Relaxed structures: K2BaMgP2O8

Biaxial strain was applied to K2BaMgP2O8 in the (0001) plane. Positive strain is tensile. Indices refer to the conventional cell of the ordered crystal (P-3m1). The atoms and the rest of the lattice relaxed, so that the only stress is the imposed one.

K2BaMgP2O8 (P-3m1), -0.5% biaxial strain in the (0001) plane, relaxed in r2SCAN (VASP):
{"group": "P-3m1", "cell": {"a": 5.398, "c": 7.234}, "sites": [["Ba", "1b", 0, 0, 0.5], ["K", "2d", "1/3", "2/3", 0.1767], ["Mg", "1a", 0, 0, 0], ["O", "2d", "1/3", "2/3", 0.5384], ["O", "6i", 0.1779, 0.3557, 0.8226], ["P", "2d", "1/3", "2/3", 0.7487]]}

K2BaMgP2O8 (P-3m1), -0.5% biaxial strain in the (0001) plane, relaxed in PBEsol (Quantum ESPRESSO):
{"group": "P-3m1", "cell": {"a": 5.395, "c": 7.22}, "sites": [["Ba", "1b", 0, 0, 0.5], ["K", "2d", "1/3", "2/3", 0.1744], ["Mg", "1a", 0, 0, 0], ["O", "2d", "1/3", "2/3", 0.5336], ["O", "6i", 0.1768, 0.3535, 0.8206], ["P", "2d", "1/3", "2/3", 0.7456]]}

K2BaMgP2O8 (P-3m1), -1% biaxial strain in the (0001) plane, relaxed in r2SCAN (VASP):
{"group": "P-3m1", "cell": {"a": 5.371, "c": 7.25}, "sites": [["Ba", "1b", 0, 0, 0.5], ["K", "2d", "1/3", "2/3", 0.1765], ["Mg", "1a", 0, 0, 0], ["O", "2d", "1/3", "2/3", 0.5388], ["O", "6i", 0.1773, 0.3546, 0.8225], ["P", "2d", "1/3", "2/3", 0.7487]]}

K2BaMgP2O8 (P-3m1), -1% biaxial strain in the (0001) plane, relaxed in PBEsol (Quantum ESPRESSO):
{"group": "P-3m1", "cell": {"a": 5.367, "c": 7.236}, "sites": [["Ba", "1b", 0, 0, 0.5], ["K", "2d", "1/3", "2/3", 0.174], ["Mg", "1a", 0, 0, 0], ["O", "2d", "1/3", "2/3", 0.5339], ["O", "6i", 0.1762, 0.3525, 0.8204], ["P", "2d", "1/3", "2/3", 0.7455]]}

K2BaMgP2O8 (P-3m1), -1.5% biaxial strain in the (0001) plane, relaxed in r2SCAN (VASP):
{"group": "P-3m1", "cell": {"a": 5.344, "c": 7.266}, "sites": [["Ba", "1b", 0, 0, 0.5], ["K", "2d", "1/3", "2/3", 0.1762], ["Mg", "1a", 0, 0, 0], ["O", "2d", "1/3", "2/3", 0.5391], ["O", "6i", 0.1768, 0.3536, 0.8223], ["P", "2d", "1/3", "2/3", 0.7486]]}

K2BaMgP2O8 (P-3m1), -1.5% biaxial strain in the (0001) plane, relaxed in PBEsol (Quantum ESPRESSO):
{"group": "P-3m1", "cell": {"a": 5.34, "c": 7.253}, "sites": [["Ba", "1b", 0, 0, 0.5], ["K", "2d", "1/3", "2/3", 0.1739], ["Mg", "1a", 0, 0, 0], ["O", "2d", "1/3", "2/3", 0.5343], ["O", "6i", 0.1757, 0.3514, 0.8202], ["P", "2d", "1/3", "2/3", 0.7454]]}

K2BaMgP2O8 (P-3m1), -1.5% biaxial strain in the (0001) plane, other dimensions held, relaxed in r2SCAN (VASP):
{"group": "P-3m1", "cell": {"a": 5.344, "c": 7.219}, "sites": [["Ba", "1b", 0, 0, 0.5], ["K", "2d", "1/3", "2/3", 0.1752], ["Mg", "1a", 0, 0, 0], ["O", "2d", "1/3", "2/3", 0.5371], ["O", "6i", 0.1769, 0.3537, 0.822], ["P", "2d", "1/3", "2/3", 0.7477]]}

K2BaMgP2O8 (P-3m1), -1.5% biaxial strain in the (0001) plane, other dimensions held, relaxed in PBEsol (Quantum ESPRESSO):
{"group": "P-3m1", "cell": {"a": 5.34, "c": 7.204}, "sites": [["Ba", "1b", 0, 0, 0.5], ["K", "2d", "1/3", "2/3", 0.173], ["Mg", "1a", 0, 0, 0], ["O", "2d", "1/3", "2/3", 0.5322], ["O", "6i", 0.1758, 0.3515, 0.82], ["P", "2d", "1/3", "2/3", 0.7445]]}
